Relaxed structures: In3AlN4

In In3AlN4, every In atom was replaced by Ga, As or Y. Each began in the structure of In3AlN4, and the atoms and the lattice relaxed within its symmetry.

In3AlN4 (R3m), relaxed in optPBE-vdW (VASP):
{"group": "R3m", "cell": {"a": 3.459, "c": 34.252}, "sites": [["Al", "3a", 0, 0, 0.4989], ["In", "3a", 0, 0, 0.2458], ["In", "3a", 0, 0, 0.7537], ["In", "3a", 0, 0, 0.9999], ["N", "3a", 0, 0, 0.181], ["N", "3a", 0, 0, 0.4441], ["N", "3a", 0, 0, 0.6902], ["N", "3a", 0, 0, 0.9364]]}

In3AlN4 (R3m), relaxed in r2SCAN+D3(BJ) (our DFT code):
{"group": "R3m", "cell": {"a": 3.407, "c": 33.753}, "sites": [["Al", "3a", 0, 0, 0.5011], ["In", "3a", 0, 0, 0.0001], ["In", "3a", 0, 0, 0.2464], ["In", "3a", 0, 0, 0.7542], ["N", "3a", 0, 0, 0.0636], ["N", "3a", 0, 0, 0.3098], ["N", "3a", 0, 0, 0.556], ["N", "3a", 0, 0, 0.8188]]}

Ga3AlN4 (R3m), relaxed in optPBE-vdW (VASP):
{"group": "R3m", "cell": {"a": 3.197, "c": 31.335}, "sites": [["Al", "3a", 0, 0, 0.5], ["Ga", "3a", 0, 0, 0.0001], ["Ga", "3a", 0, 0, 0.2489], ["Ga", "3a", 0, 0, 0.751], ["N", "3a", 0, 0, 0.1855], ["N", "3a", 0, 0, 0.4394], ["N", "3a", 0, 0, 0.688], ["N", "3a", 0, 0, 0.9371]]}

Ga3AlN4 (R3m), relaxed in HISS (our DFT code):
{"group": "R3m", "cell": {"a": 3.138, "c": 30.741}, "sites": [["Al", "3a", 0, 0, 0.5], ["Ga", "3a", 0, 0, 0.0001], ["Ga", "3a", 0, 0, 0.2492], ["Ga", "3a", 0, 0, 0.7508], ["N", "3a", 0, 0, 0.1859], ["N", "3a", 0, 0, 0.439], ["N", "3a", 0, 0, 0.6879], ["N", "3a", 0, 0, 0.9372]]}

As3AlN4 (R3m), unstable to distortion according to a learned potential, relaxed in PBEsol (our DFT code):
{"group": "R3m", "cell": {"a": 3.016, "c": 47.561}, "sites": [["Al", "3a", 0, 0, 0.5038], ["As", "3a", 0, 0, 0.236], ["As", "3a", 0, 0, 0.756], ["As", "3a", 0, 0, 0.9953], ["N", "3a", 0, 0, 0.0696], ["N", "3a", 0, 0, 0.3089], ["N", "3a", 0, 0, 0.5487], ["N", "3a", 0, 0, 0.8317]]}

As3AlN4 (R3m), unstable to distortion according to a learned potential, relaxed in optPBE-vdW (VASP):
{"group": "R3m", "cell": {"a": 3.068, "c": 47.127}, "sites": [["Al", "3a", 0, 0, 0.5033], ["As", "3a", 0, 0, 0.2368], ["As", "3a", 0, 0, 0.756], ["As", "3a", 0, 0, 0.9957], ["N", "3a", 0, 0, 0.069], ["N", "3a", 0, 0, 0.3087], ["N", "3a", 0, 0, 0.549], ["N", "3a", 0, 0, 0.8314]]}

As3AlN4 (R3m), unstable to distortion according to a learned potential, relaxed in r2SCAN+D3(BJ) (our DFT code):
{"group": "R3m", "cell": {"a": 3.008, "c": 47.212}, "sites": [["Al", "3a", 0, 0, 0.5031], ["As", "3a", 0, 0, 0.2363], ["As", "3a", 0, 0, 0.7558], ["As", "3a", 0, 0, 0.9954], ["N", "3a", 0, 0, 0.0695], ["N", "3a", 0, 0, 0.3091], ["N", "3a", 0, 0, 0.5493], ["N", "3a", 0, 0, 0.8317]]}

As3AlN4 (R3m), unstable to distortion according to a learned potential, relaxed in HSE06 (our DFT code):
{"group": "R3m", "cell": {"a": 3.003, "c": 52.535}, "sites": [["Al", "3a", 0, 0, 0.5038], ["As", "3a", 0, 0, 0.2334], ["As", "3a", 0, 0, 0.7549], ["As", "3a", 0, 0, 0.9937], ["N", "3a", 0, 0, 0.071], ["N", "3a", 0, 0, 0.3098], ["N", "3a", 0, 0, 0.5492], ["N", "3a", 0, 0, 0.8343]]}

As3AlN4 (R3m), unstable to distortion according to a learned potential, relaxed in HISS (our DFT code) (doubtful: it relaxed to a cell whose proportions differ from the given one's by over 8%):
{"group": "R3m", "cell": {"a": 2.982, "c": 53.09}, "sites": [["Al", "3a", 0, 0, 0.5012], ["As", "3a", 0, 0, 0.2341], ["As", "3a", 0, 0, 0.7546], ["As", "3a", 0, 0, 0.994], ["N", "3a", 0, 0, 0.0715], ["N", "3a", 0, 0, 0.3109], ["N", "3a", 0, 0, 0.5509], ["N", "3a", 0, 0, 0.8329]]}

Y3AlN4 (R3m), relaxed in r2SCAN (our DFT code):
{"group": "R3m", "cell": {"a": 3.572, "c": 35.426}, "sites": [["Al", "3a", 0, 0, 0.5025], ["N", "3a", 0, 0, 0.0643], ["N", "3a", 0, 0, 0.309], ["N", "3a", 0, 0, 0.5551], ["N", "3a", 0, 0, 0.82], ["Y", "3a", 0, 0, 0.2445], ["Y", "3a", 0, 0, 0.7548], ["Y", "3a", 0, 0, 0.9998]]}

Y3AlN4 (R3m), relaxed in PBEsol (our DFT code):
{"group": "R3m", "cell": {"a": 3.549, "c": 35.24}, "sites": [["Al", "3a", 0, 0, 0.5022], ["N", "3a", 0, 0, 0.0643], ["N", "3a", 0, 0, 0.3091], ["N", "3a", 0, 0, 0.5553], ["N", "3a", 0, 0, 0.8197], ["Y", "3a", 0, 0, 0.2448], ["Y", "3a", 0, 0, 0.7547], ["Y", "3a", 0, 0, 0.9999]]}

Y3AlN4 (R3m), relaxed in optPBE-vdW (VASP):
{"group": "R3m", "cell": {"a": 3.592, "c": 35.6}, "sites": [["Al", "3a", 0, 0, 0.5023], ["N", "3a", 0, 0, 0.0643], ["N", "3a", 0, 0, 0.3091], ["N", "3a", 0, 0, 0.5552], ["N", "3a", 0, 0, 0.8198], ["Y", "3a", 0, 0, 0.2447], ["Y", "3a", 0, 0, 0.7547], ["Y", "3a", 0, 0, 0.9999]]}

Y3AlN4 (R3m), relaxed in r2SCAN+D3(BJ) (our DFT code):
{"group": "R3m", "cell": {"a": 3.559, "c": 35.345}, "sites": [["Al", "3a", 0, 0, 0.5024], ["N", "3a", 0, 0, 0.0643], ["N", "3a", 0, 0, 0.309], ["N", "3a", 0, 0, 0.555], ["N", "3a", 0, 0, 0.82], ["Y", "3a", 0, 0, 0.2445], ["Y", "3a", 0, 0, 0.7549], ["Y", "3a", 0, 0, 0.9999]]}

Y3AlN4 (R3m), relaxed in HSE06 (our DFT code):
{"group": "R3m", "cell": {"a": 3.567, "c": 35.3}, "sites": [["Al", "3a", 0, 0, 0.5025], ["N", "3a", 0, 0, 0.0643], ["N", "3a", 0, 0, 0.3091], ["N", "3a", 0, 0, 0.5553], ["N", "3a", 0, 0, 0.8198], ["Y", "3a", 0, 0, 0.2445], ["Y", "3a", 0, 0, 0.7547], ["Y", "3a", 0, 0, 0.9997]]}

Y3AlN4 (R3m), relaxed in HISS (our DFT code):
{"group": "R3m", "cell": {"a": 3.561, "c": 35.228}, "sites": [["Al", "3a", 0, 0, 0.4973], ["N", "3a", 0, 0, 0.1801], ["N", "3a", 0, 0, 0.4448], ["N", "3a", 0, 0, 0.691], ["N", "3a", 0, 0, 0.9357], ["Y", "3a", 0, 0, 0.0003], ["Y", "3a", 0, 0, 0.2452], ["Y", "3a", 0, 0, 0.7556]]}

Y3AlN4 (R3m), held on the lattice of In3AlN4, relaxed in r2SCAN (our DFT code):
{"group": "R3m", "cell": {"a": 3.418, "c": 33.841}, "sites": [["Al", "3a", 0, 0, 0.5014], ["N", "3a", 0, 0, 0.0645], ["N", "3a", 0, 0, 0.3089], ["N", "3a", 0, 0, 0.5545], ["N", "3a", 0, 0, 0.8206], ["Y", "3a", 0, 0, 0.0002], ["Y", "3a", 0, 0, 0.2447], ["Y", "3a", 0, 0, 0.7553]]}

Y3AlN4 (R3m), held on the lattice of In3AlN4, relaxed in PBEsol (our DFT code):
{"group": "R3m", "cell": {"a": 3.414, "c": 33.757}, "sites": [["Al", "3a", 0, 0, 0.4989], ["N", "3a", 0, 0, 0.1796], ["N", "3a", 0, 0, 0.4452], ["N", "3a", 0, 0, 0.6909], ["N", "3a", 0, 0, 0.9355], ["Y", "3a", 0, 0, 0.2449], ["Y", "3a", 0, 0, 0.7552], ["Y", "3a", 0, 0, 0.9998]]}

Y3AlN4 (R3m), held on the lattice of In3AlN4, relaxed in optPBE-vdW (VASP):
{"group": "R3m", "cell": {"a": 3.459, "c": 34.253}, "sites": [["Al", "3a", 0, 0, 0.5014], ["N", "3a", 0, 0, 0.0644], ["N", "3a", 0, 0, 0.309], ["N", "3a", 0, 0, 0.5547], ["N", "3a", 0, 0, 0.8203], ["Y", "3a", 0, 0, 0.0002], ["Y", "3a", 0, 0, 0.2448], ["Y", "3a", 0, 0, 0.7552]]}

Y3AlN4 (R3m), held on the lattice of In3AlN4, relaxed in r2SCAN+D3(BJ) (our DFT code):
{"group": "R3m", "cell": {"a": 3.407, "c": 33.753}, "sites": [["Al", "3a", 0, 0, 0.5013], ["N", "3a", 0, 0, 0.0645], ["N", "3a", 0, 0, 0.3089], ["N", "3a", 0, 0, 0.5545], ["N", "3a", 0, 0, 0.8206], ["Y", "3a", 0, 0, 0.0002], ["Y", "3a", 0, 0, 0.2447], ["Y", "3a", 0, 0, 0.7553]]}

Y3AlN4 (R3m), held on the lattice of In3AlN4, relaxed in HSE06 (our DFT code):
{"group": "R3m", "cell": {"a": 3.413, "c": 33.708}, "sites": [["Al", "3a", 0, 0, 0.5015], ["N", "3a", 0, 0, 0.0645], ["N", "3a", 0, 0, 0.309], ["N", "3a", 0, 0, 0.5548], ["N", "3a", 0, 0, 0.8204], ["Y", "3a", 0, 0, 0.0001], ["Y", "3a", 0, 0, 0.2446], ["Y", "3a", 0, 0, 0.7551]]}

Y3AlN4 (R3m), held on the lattice of In3AlN4, relaxed in HISS (our DFT code):
{"group": "R3m", "cell": {"a": 3.391, "c": 33.471}, "sites": [["Al", "3a", 0, 0, 0.5016], ["N", "3a", 0, 0, 0.0645], ["N", "3a", 0, 0, 0.309], ["N", "3a", 0, 0, 0.5547], ["N", "3a", 0, 0, 0.8205], ["Y", "3a", 0, 0, 0.0001], ["Y", "3a", 0, 0, 0.2446], ["Y", "3a", 0, 0, 0.7552]]}
